Crystal record: BiSb7P6Se2 (Cm)

BiSb7P6Se2 was derived from Bi4As3Se (Pm) by replacing As by P, then replacing 87.5% of the Bi by Sb in an ordered pattern.

We optimised the atoms and lattice with plane-wave PBEsol in our DFT code, keeping the symmetry. For comparison we relaxed it with the machine-learned potential PET-OMat-S and r2SCAN (VASP).

Computing times, on virtual CPUs of a shared AMD EPYC server
Method | k-points | One run
PBEsol (our DFT code) | 4×4×4 | 1.9 min on 1 CPU
r2SCAN (VASP) | 4×4×4 | not given
PET-OMat-S | n/a | under 1 s on 1 CPU
One run is the wall time to compute the 16-atom cell from scratch, at fixed geometry with those k-points, plus any analysis of its bands, orbitals and charges, which differs between methods.

The formation energy's elemental references include orthorhombic P. The density of states is a broadened average over interpolated bands, and can be 20% or more from the value at the Fermi level itself.

data_BiSb7P6Se2
_symmetry_space_group_name_H-M 'Cm'
_symmetry_Int_Tables_number 8
_cell_length_a 14.124
_cell_length_b 7.647
_cell_length_c 8.651
_cell_angle_alpha 90
_cell_angle_beta 126.29
_cell_angle_gamma 90
loop_
_atom_site_label
_atom_site_fract_x
_atom_site_fract_y
_atom_site_fract_z
P1 0.7312 0 0.1993
P2 0.2306 0 0.1987
P3 0.2281 0 0.6933
P4 0.7354 0 0.7018
P5 0.4866 0.2529 0.2177
Se1 0.484 0.2535 0.7204
Sb1 0.9965 0 0.006
Sb2 0.4984 0 0.0033
Sb3 0.9966 0 0.4738
Bi1 0.4942 0 0.4808
Sb4 0.2475 0.2501 0.007
Sb5 0.2353 0.2509 0.4939

Property | Method and value
Formation energy (eV/atom) | PBEsol gives 0.031, PET-OMat-S gives 0.052, r2SCAN gives 0.085
Volume per atom (Å³) | PBEsol gives 23.54, PET-OMat-S gives 25.64, r2SCAN gives 25.52
Bulk modulus (GPa) | PET-OMat-S gives 34
Density of states within 0.4 eV of E_F (states/eV per atom) | PBEsol gives 0.36, r2SCAN gives 0.26

It has no band gap in PBEsol. GAM in the program VASP has no result, as it relaxes the crystal to another structure. The hybrid HSE06 in our DFT code has no result, as it relaxes the crystal to another structure.

At 0 K, PET-OMat-S finds no imaginary vibration at the zone centre. In PBEsol it is unstable against its elements.